Relaxed structures: GaAl3As4

The amount of Si in GaAl3As4 was varied, by putting it in place of one Al atom (site 1 of 3) in cells of 32 and 16 atoms. In each cell the atoms and the lattice relaxed.

Si substituting for Al (site 1 of 3) in GaAl3As4 (R3m), 8.33% Si, relaxed in PBEsol (VASP):
{"group": "R3m", "cell": {"a": 8.035, "c": 39.189}, "sites": [["Al", "3a", 0, 0, 0.2503], ["Al", "3a", 0, 0, 0.7496], ["Al", "9b", 0.0008, 0.5004, 0.7503], ["Al", "9b", 0.0016, 0.5008, 0.2503], ["Al", "9b", 0.1679, 0.3358, 0.8329], ["As", "3a", 0, 0, 0.1876], ["As", "3a", 0, 0, 0.4388], ["As", "3a", 0, 0, 0.6871], ["As", "3a", 0, 0, 0.9367], ["As", "9b", 0.0003, 0.5001, 0.9376], ["As", "9b", 0.0007, 0.5003, 0.4372], ["As", "9b", 0.0028, 0.5014, 0.187], ["As", "9b", 0.1672, 0.3343, 0.021], ["Ga", "3a", 0, 0, 0], ["Ga", "9b", 0.0002, 0.5001, 0.0002], ["Si", "3a", 0, 0, 0.5003]]}

Si substituting for Al (site 1 of 3) in GaAl3As4 (R3m), 16.7% Si, relaxed in PBEsol (VASP):
16
Lattice="-2.0188 3.4967 0 2.0188 3.4967 0 0 -2.3311 -25.8433" pbc="T T T"
As 0 4.662 -23.494
Al 0 2.331 -22.7
As 0 2.331 -20.26
Ga 0 0 -19.456
As 0 0 -17.002
Al 0 4.662 -16.198
As 0 4.662 -13.739
Al 0 2.331 -12.93
As 0 2.331 -10.468
Al 0 0 -9.665
As 0 0 -7.203
Ga 0 4.662 -6.42
As 0 4.662 -3.942
Al 0 2.331 -3.176
As 0 2.331 -0.683
Si 0 0 -0.027
